Relaxed structures: Y3Ag8

Films of Y3Ag8 were cut with (001), (100) or (110) faces. Each has the bulk's composition, and bare surfaces. Indices refer to the conventional cell of the ordered crystal (C2/m). On the cubic axes of the simpler crystal in which Y and Ag aren't told apart, (001) is of the type {210} and (100) is of the type {510}. The in-plane lattice was held at the bulk's, and all atoms relaxed.

Y3Ag8 (C2/m), relaxed in PBEsol:
{"group": "C2/m", "cell": {"a": 9.475, "b": 4.207, "c": 11.261, "beta": 105.57}, "sites": [["Ag", "4i", 0.0522, 0.5, 0.8228], ["Ag", "4i", 0.1327, 0.5, 0.4563], ["Ag", "4i", 0.1645, 0, 0.2714], ["Ag", "4i", 0.2265, 0.5, 0.0904], ["Y", "2a", 0, 0, 0], ["Y", "4i", 0.1084, 0, 0.6457]]}

The (001) surface of Y3Ag8 (C2/m), 10.9 Å film, relaxed in r2SCAN:
11
Lattice="4.2372 0 0 -2.1186 4.7907 0 0 0 22.9528" pbc="T T F"
Ag 2.119 3.076 6.824
Y 0 1.132 7.46
Ag 0 4.001 8.534
Ag 2.119 1.997 9.551
Ag 0 0.167 10.405
Y 0 3.052 11.476
Ag 2.119 1.147 12.548
Ag 2.119 4.107 13.401
Ag 0 2.103 14.419
Y 2.119 0.182 15.492
Ag 2.119 3.029 16.129

The (001) surface of Y3Ag8 (C2/m), 10.9 Å film, relaxed in PBEsol:
11
Lattice="4.2071 0 0 -2.1035 4.7386 0 0 0 22.9528" pbc="T T F"
Ag 2.104 3.043 6.9
Y 0 1.117 7.523
Ag 0 3.958 8.584
Ag 2.104 1.976 9.581
Ag 0 0.161 10.431
Y 0 3.019 11.476
Ag 2.104 1.138 12.521
Ag 2.104 4.062 13.372
Ag 0 2.08 14.368
Y 2.104 0.182 15.429
Ag 2.104 2.995 16.053

The (100) surface of Y3Ag8 (C2/m), 9.1 Å film, relaxed in r2SCAN:
22
Lattice="11.4714 0 0 0 4.2372 0 0 0 21.7233" pbc="T T F"
Ag 2.289 0 6.563
Ag 4.094 2.119 7.114
Ag 6.024 0 7.431
Y 8.485 2.119 7.409
Ag 10.478 0 8.266
Y 1.156 2.119 8.416
Ag 3.46 0 9.179
Y 5.698 2.119 9.598
Ag 7.859 0 9.696
Ag 9.939 2.119 10.051
Ag 0.886 0 10.644
Ag 2.967 2.119 11.08
Ag 5.385 0 11.673
Ag 7.465 2.119 12.027
Y 9.626 0 12.126
Ag 0.392 2.119 12.544
Y 2.697 0 13.308
Ag 4.847 2.119 13.458
Y 6.839 0 14.314
Ag 9.3 2.119 14.292
Ag 11.23 0 14.609
Ag 1.563 2.119 15.16

The (100) surface of Y3Ag8 (C2/m), 9.1 Å film, relaxed in PBEsol:
22
Lattice="11.2577 0 0 0 4.2071 0 0 0 21.7233" pbc="T T F"
Ag 2.119 0 6.642
Ag 3.966 2.104 7.156
Y 8.326 2.104 7.436
Ag 5.89 0 7.461
Ag 10.301 0 8.279
Y 1.139 2.104 8.499
Ag 3.4 0 9.179
Y 5.595 2.104 9.592
Ag 7.721 0 9.699
Ag 9.731 2.104 10.069
Ag 0.853 0 10.661
Ag 2.928 2.104 11.063
Ag 5.308 0 11.654
Ag 7.318 2.104 12.025
Y 9.444 0 12.131
Ag 0.381 2.104 12.544
Y 2.642 0 13.224
Ag 4.738 2.104 13.445
Y 6.713 0 14.287
Ag 9.149 2.104 14.262
Ag 11.073 0 14.568
Ag 1.662 2.104 15.081

The (110) surface of Y3Ag8 (C2/m), 7.6 Å film, relaxed in r2SCAN:
22
Lattice="5.2383 0.0018 0 -2.4385 11.1226 0 0 0 20.1973" pbc="T T F"
Ag 0.488 2.508 6.904
Ag 0.726 5.321 6.886
Ag 3.089 3.653 7.533
Y 3.367 6.661 7.567
Ag 0.89 8.373 7.692
Ag -1.755 9.625 7.834
Y 3.543 0.407 7.894
Ag 0.985 0.981 9.166
Y 0.362 3.929 9.5
Ag 0.083 6.904 9.954
Ag 3.012 2.608 10.142
Ag -0.071 9.805 10.056
Ag 2.858 5.51 10.243
Y 2.579 8.484 10.697
Ag 4.394 0.31 11.032
Y 1.836 0.883 12.303
Ag -0.543 2.787 12.364
Ag 2.05 4.04 12.505
Y -0.426 5.752 12.631
Ag -0.148 8.76 12.665
Ag 2.215 7.093 13.312
Ag 2.453 9.906 13.293

The (110) surface of Y3Ag8 (C2/m), 7.6 Å film, relaxed in PBEsol:
22
Lattice="5.1845 -0.0011 0 -2.4194 10.9139 0 0 0 20.1973" pbc="T T F"
Ag 0.509 2.499 6.954
Ag 0.805 5.268 7.019
Ag 3.082 3.599 7.609
Y 3.429 6.572 7.555
Ag 0.932 8.211 7.725
Ag -1.702 9.49 7.778
Y 3.511 0.433 7.876
Ag 0.973 0.954 9.173
Y 0.333 3.828 9.567
Ag 0.088 6.772 9.996
Ag -0.058 9.632 10.015
Ag 2.962 2.545 10.182
Ag 2.816 5.405 10.201
Y 2.571 8.35 10.63
Ag 4.35 0.309 11.025
Y 1.812 0.831 12.322
Ag -0.579 2.689 12.419
Ag 1.972 3.966 12.472
Y -0.525 5.605 12.642
Ag -0.178 8.578 12.588
Ag 2.099 6.91 13.178
Ag 2.395 9.678 13.243
